Relaxed structures: CdSnAs2

In CdSnAs2, one Sn atom in 8 was replaced by Ga, Pb or Bi. All runs used one cell of 32 atoms, in which the atoms and the lattice relaxed.

Ga substituting for Sn in CdSnAs2 (I-42d), 1 in 8, relaxed in r2SCAN (VASP):
{"group": "I-4", "cell": {"a": 8.617, "c": 24.073}, "sites": [["As", "8g", 0.0009, 0.2487, 0.9372], ["As", "8g", 0.0015, 0.7495, 0.1876], ["As", "8g", 0.0024, 0.2471, 0.4364], ["As", "8g", 0.0031, 0.7358, 0.6915], ["Cd", "4e", 0, 0, 0.2525], ["Cd", "4f", 0, 0.5, 0.0009], ["Cd", "8g", 0.2436, 0.2498, 0.627], ["Ga", "2d", 0, 0.5, 0.75], ["Sn", "2a", 0, 0, 0], ["Sn", "2b", 0, 0, 0.5], ["Sn", "2c", 0, 0.5, 0.25], ["Sn", "8g", 0.2456, 0.7483, 0.6266]]}

Ga substituting for Sn in CdSnAs2 (I-42d), 1 in 8, relaxed in PBEsol (GPAW):
{"group": "I-4", "cell": {"a": 8.552, "c": 24.027}, "sites": [["As", "8g", 0.0005, 0.2495, 0.4366], ["As", "8g", 0.0006, 0.2484, 0.1876], ["As", "8g", 0.0011, 0.7496, 0.9371], ["As", "8g", 0.0012, 0.7383, 0.6913], ["Cd", "4e", 0, 0, 0.2524], ["Cd", "4f", 0, 0.5, 0.0005], ["Cd", "8g", 0.2439, 0.2492, 0.6268], ["Ga", "2d", 0, 0.5, 0.75], ["Sn", "2a", 0, 0, 0], ["Sn", "2b", 0, 0, 0.5], ["Sn", "2c", 0, 0.5, 0.25], ["Sn", "8g", 0.2459, 0.7487, 0.6265]]}

Pb substituting for Sn in CdSnAs2 (I-42d), 1 in 8, relaxed in r2SCAN (VASP):
{"group": "I-4", "cell": {"a": 8.719, "c": 24.084}, "sites": [["As", "8g", 0.0017, 0.2492, 0.4386], ["As", "8g", 0.0025, 0.7541, 0.6852], ["As", "8g", 0.0028, 0.7474, 0.1875], ["As", "8g", 0.0029, 0.2463, 0.9371], ["Cd", "4e", 0, 0, 0.2499], ["Cd", "4f", 0, 0.5, 0.5016], ["Cd", "8g", 0.2481, 0.2509, 0.1244], ["Pb", "2d", 0, 0.5, 0.75], ["Sn", "2a", 0, 0, 0], ["Sn", "2b", 0, 0, 0.5], ["Sn", "2c", 0, 0.5, 0.25], ["Sn", "8g", 0.2479, 0.2513, 0.3758]]}

Pb substituting for Sn in CdSnAs2 (I-42d), 1 in 8, relaxed in PBEsol (GPAW):
{"group": "I-4", "cell": {"a": 8.652, "c": 23.978}, "sites": [["As", "8g", 0.0001, 0.7489, 0.4386], ["As", "8g", 0.0002, 0.7557, 0.6854], ["As", "8g", 0.0008, 0.7492, 0.1875], ["As", "8g", 0.0014, 0.2483, 0.9371], ["Cd", "4e", 0, 0, 0.2498], ["Cd", "4f", 0, 0.5, 0.5015], ["Cd", "8g", 0.2482, 0.2507, 0.1243], ["Pb", "2d", 0, 0.5, 0.75], ["Sn", "2a", 0, 0, 0], ["Sn", "2b", 0, 0, 0.5], ["Sn", "2c", 0, 0.5, 0.25], ["Sn", "8g", 0.2477, 0.2511, 0.3756]]}

Bi substituting for Sn in CdSnAs2 (I-42d), 1 in 8, relaxed in r2SCAN (VASP):
{"group": "I-4", "cell": {"a": 8.722, "c": 24.209}, "sites": [["As", "8g", 0.0005, 0.2509, 0.4397], ["As", "8g", 0.0027, 0.7463, 0.1872], ["As", "8g", 0.0033, 0.7609, 0.684], ["As", "8g", 0.0039, 0.2455, 0.9366], ["Bi", "2d", 0, 0.5, 0.75], ["Cd", "4e", 0, 0, 0.2484], ["Cd", "4f", 0, 0.5, 0.503], ["Cd", "8g", 0.2477, 0.2515, 0.124], ["Sn", "2a", 0, 0, 0], ["Sn", "2b", 0, 0, 0.5], ["Sn", "2c", 0, 0.5, 0.25], ["Sn", "8g", 0.245, 0.2526, 0.3764]]}

Bi substituting for Sn in CdSnAs2 (I-42d), 1 in 8, relaxed in PBEsol (GPAW):
{"group": "I-4", "cell": {"a": 8.657, "c": 24.093}, "sites": [["As", "8g", 0.0009, 0.748, 0.1871], ["As", "8g", 0.0011, 0.7626, 0.6844], ["As", "8g", 0.0014, 0.7476, 0.4395], ["As", "8g", 0.002, 0.2477, 0.9367], ["Bi", "2d", 0, 0.5, 0.75], ["Cd", "4e", 0, 0, 0.2481], ["Cd", "4f", 0, 0.5, 0.5027], ["Cd", "8g", 0.2478, 0.2511, 0.124], ["Sn", "2a", 0, 0, 0], ["Sn", "2b", 0, 0, 0.5], ["Sn", "2c", 0, 0.5, 0.25], ["Sn", "8g", 0.2452, 0.2522, 0.3763]]}
